Relaxed structures: CdZn3Te4

Biaxial strain was applied to CdZn3Te4 in the (0001) plane. Positive strain is tensile. The atoms and the rest of the lattice relaxed, so that the only stress is the imposed one.

CdZn3Te4 (P3m1), relaxed in PBEsol (VASP):
{"group": "P3m1", "cell": {"a": 4.348, "c": 14.39}, "sites": [["Cd", "1a", 0, 0, 0.254], ["Te", "1a", 0, 0, 0.4481], ["Te", "1a", 0, 0, 0.9332], ["Te", "1c", "2/3", "1/3", 0.1747], ["Te", "1c", "2/3", "1/3", 0.6905], ["Zn", "1a", 0, 0, 0.7501], ["Zn", "1c", "2/3", "1/3", 0.5073], ["Zn", "1c", "2/3", "1/3", 0.9922]]}

CdZn3Te4 (P3m1), -2.4% biaxial strain in the (0001) plane, relaxed in PBEsol (VASP):
{"group": "P3m1", "cell": {"a": 4.244, "c": 14.603}, "sites": [["Cd", "1a", 0, 0, 0.2565], ["Te", "1a", 0, 0, 0.4468], ["Te", "1a", 0, 0, 0.9313], ["Te", "1c", "2/3", "1/3", 0.1724], ["Te", "1c", "2/3", "1/3", 0.6889], ["Zn", "1a", 0, 0, 0.7515], ["Zn", "1c", "2/3", "1/3", 0.5092], ["Zn", "1c", "2/3", "1/3", 0.9934]]}

CdZn3Te4 (P3m1), -1.2% biaxial strain in the (0001) plane, relaxed in PBEsol (VASP):
{"group": "P3m1", "cell": {"a": 4.296, "c": 14.494}, "sites": [["Cd", "1a", 0, 0, 0.2552], ["Te", "1a", 0, 0, 0.4474], ["Te", "1a", 0, 0, 0.9323], ["Te", "1c", "2/3", "1/3", 0.1735], ["Te", "1c", "2/3", "1/3", 0.6897], ["Zn", "1a", 0, 0, 0.7508], ["Zn", "1c", "2/3", "1/3", 0.5082], ["Zn", "1c", "2/3", "1/3", 0.9928]]}

CdZn3Te4 (P3m1), +1.2% biaxial strain in the (0001) plane, relaxed in PBEsol (VASP):
{"group": "P3m1", "cell": {"a": 4.401, "c": 14.289}, "sites": [["Cd", "1a", 0, 0, 0.2528], ["Te", "1a", 0, 0, 0.4486], ["Te", "1a", 0, 0, 0.9341], ["Te", "1c", "2/3", "1/3", 0.1758], ["Te", "1c", "2/3", "1/3", 0.6912], ["Zn", "1a", 0, 0, 0.7494], ["Zn", "1c", "2/3", "1/3", 0.5064], ["Zn", "1c", "2/3", "1/3", 0.9917]]}

CdZn3Te4 (P3m1), +2.4% biaxial strain in the (0001) plane, relaxed in PBEsol (VASP):
{"group": "P3m1", "cell": {"a": 4.453, "c": 14.189}, "sites": [["Cd", "1a", 0, 0, 0.2516], ["Te", "1a", 0, 0, 0.4492], ["Te", "1a", 0, 0, 0.935], ["Te", "1c", "2/3", "1/3", 0.1769], ["Te", "1c", "2/3", "1/3", 0.6918], ["Zn", "1a", 0, 0, 0.7487], ["Zn", "1c", "2/3", "1/3", 0.5055], ["Zn", "1c", "2/3", "1/3", 0.9913]]}

CdZn3Te4 (P3m1), +2.4% biaxial strain in the (0001) plane, other dimensions held, relaxed in PBEsol (VASP):
{"group": "P3m1", "cell": {"a": 4.453, "c": 14.39}, "sites": [["Cd", "1a", 0, 0, 0.2521], ["Te", "1a", 0, 0, 0.4485], ["Te", "1a", 0, 0, 0.9343], ["Te", "1c", "2/3", "1/3", 0.1763], ["Te", "1c", "2/3", "1/3", 0.6912], ["Zn", "1a", 0, 0, 0.7494], ["Zn", "1c", "2/3", "1/3", 0.5062], ["Zn", "1c", "2/3", "1/3", 0.9919]]}
